Relaxed structures: Ge

Biaxial strain was applied to pure Ge in the (0001) plane. Positive strain is tensile. The atoms and the rest of the lattice relaxed, so that the only stress is the imposed one.

Ge (P63/mmc), relaxed in PBE+rVV10L (VASP):
{"group": "P6_3/mmc", "cell": {"a": 4.071, "c": 13.329}, "sites": [["Ge", "4e", 0, 0, 0.0933], ["Ge", "4f", "1/3", "2/3", 0.1558]]}

Ge (P63/mmc), +0.75% biaxial strain in the (0001) plane, relaxed in PBE (GPAW):
{"group": "P6_3/mmc", "cell": {"a": 4.106, "c": 13.296}, "sites": [["Ge", "4e", 0, 0, 0.0937], ["Ge", "4f", "1/3", "2/3", 0.1553]]}

Ge (P63/mmc), +0.75% biaxial strain in the (0001) plane, relaxed in LDA (CP2K):
{"group": "P6_3/mmc", "cell": {"a": 3.974, "c": 12.907}, "sites": [["Ge", "4e", 0, 0, 0.0935], ["Ge", "4f", "1/3", "2/3", 0.1555]]}

Ge (P63/mmc), +1.5% biaxial strain in the (0001) plane, relaxed in PBE (GPAW):
{"group": "P6_3/mmc", "cell": {"a": 4.137, "c": 13.269}, "sites": [["Ge", "4e", 0, 0, 0.094], ["Ge", "4f", "1/3", "2/3", 0.155]]}

Ge (P63/mmc), +1.5% biaxial strain in the (0001) plane, relaxed in LDA (CP2K):
{"group": "P6_3/mmc", "cell": {"a": 4.004, "c": 12.867}, "sites": [["Ge", "4e", 0, 0, 0.0939], ["Ge", "4f", "1/3", "2/3", 0.155]]}

Ge (P63/mmc), +2.25% biaxial strain in the (0001) plane, relaxed in PBE (GPAW):
{"group": "P6_3/mmc", "cell": {"a": 4.167, "c": 13.235}, "sites": [["Ge", "4e", 0, 0, 0.0943], ["Ge", "4f", "1/3", "2/3", 0.1547]]}

Ge (P63/mmc), +2.25% biaxial strain in the (0001) plane, relaxed in PBE+rVV10L (VASP):
{"group": "P6_3/mmc", "cell": {"a": 4.163, "c": 13.216}, "sites": [["Ge", "4e", 0, 0, 0.0943], ["Ge", "4f", "1/3", "2/3", 0.1546]]}

Ge (P63/mmc), +2.25% biaxial strain in the (0001) plane, relaxed in LDA (CP2K):
{"group": "P6_3/mmc", "cell": {"a": 4.034, "c": 12.831}, "sites": [["Ge", "4e", 0, 0, 0.0942], ["Ge", "4f", "1/3", "2/3", 0.1547]]}

Ge (P63/mmc), +2.25% biaxial strain in the (0001) plane, other dimensions held, relaxed in PBE (GPAW):
{"group": "P6_3/mmc", "cell": {"a": 4.167, "c": 13.349}, "sites": [["Ge", "4e", 0, 0, 0.094], ["Ge", "4f", "1/3", "2/3", 0.155]]}

Ge (P63/mmc), +2.25% biaxial strain in the (0001) plane, other dimensions held, relaxed in LDA (CP2K):
{"group": "P6_3/mmc", "cell": {"a": 4.034, "c": 12.943}, "sites": [["Ge", "4e", 0, 0, 0.0939], ["Ge", "4f", "1/3", "2/3", 0.155]]}
